Computed properties of Na2AlGaSe4 (I-42m)

Na2AlGaSe4 was built from NaAlSe2 (I4/mcm) by replacing 50% of the Al by Ga in an ordered pattern.

How was it computed?
r2SCAN: meta-GGA DFT (our DFT code), gave the structure
HSE06: hybrid DFT (VASP), at the r2SCAN geometry
PBEsol: plane-wave DFT (our DFT code), relaxed for itself
SevenNet-l3i5: machine-learned potential, relaxed for itself

Computing times, on virtual CPUs of a shared AMD EPYC server
Method | k-points | One run
r2SCAN (our DFT code) | 5×5×5 | 44 s on 1 CPU
PBEsol (our DFT code) | 5×5×5 | 34 s on 1 CPU
r2SCAN+SOC (our DFT code) | 5×5×5 | 71 s on 1 CPU
TM (VASP) | 5×5×5 | not given
HSE06 (VASP) | 3×3×3 | not given
DD-RSH-CAM (our DFT code) | 3×3×3 | 64 s on 1 CPU
SevenNet-l3i5 | n/a | under 1 s on 1 CPU
One run is the wall time to compute the 8-atom cell from scratch, at fixed geometry with those k-points, plus any analysis of its bands, orbitals and charges, which differs between methods. One run of DD-RSH-CAM (our DFT code) leaves out the run for its permittivity.

What does the calculation predict?
Property | Method and value
Band gap (eV) | r2SCAN gives 2.74, HSE06 gives 3.04, PBEsol gives 2.04
Formation energy (eV/atom) | r2SCAN gives −1.101, PBEsol gives −0.920, SevenNet-l3i5 gives −0.946
Volume per atom (Å³) | r2SCAN gives 23.14, PBEsol gives 22.38, SevenNet-l3i5 gives 23.72
Mean static permittivity | r2SCAN gives 13.1, PBEsol gives 13.3
Bulk modulus (GPa) | PBEsol gives 32, SevenNet-l3i5 gives 26
Harmonic-mean electron mass (m_e) | PBEsol gives 0.178
Mean electronic permittivity | r2SCAN gives 5.38, PBEsol gives 6.40
Shear modulus (GPa) | PBEsol gives 15, SevenNet-l3i5 gives 11

In r2SCAN the valence edge is mainly Se p.

What is known of its stability?
At 0 K, r2SCAN finds no imaginary vibration at the zone centre.

Where are the atoms?
data_Na2AlGaSe4
_symmetry_space_group_name_H-M 'I-42m'
_symmetry_Int_Tables_number 121
_cell_length_a 7.628
_cell_length_b 7.628
_cell_length_c 6.362
_cell_angle_alpha 90
_cell_angle_beta 90
_cell_angle_gamma 90
loop_
_atom_site_label
_atom_site_fract_x
_atom_site_fract_y
_atom_site_fract_z
Na1 0 0.5 0
Ga1 0 0 0.5
Al1 0 0 0
Se1 0.1693 0.1693 0.248

Al has 4 Se at 2.41 Å; Ga has 4 Se at 2.43 Å.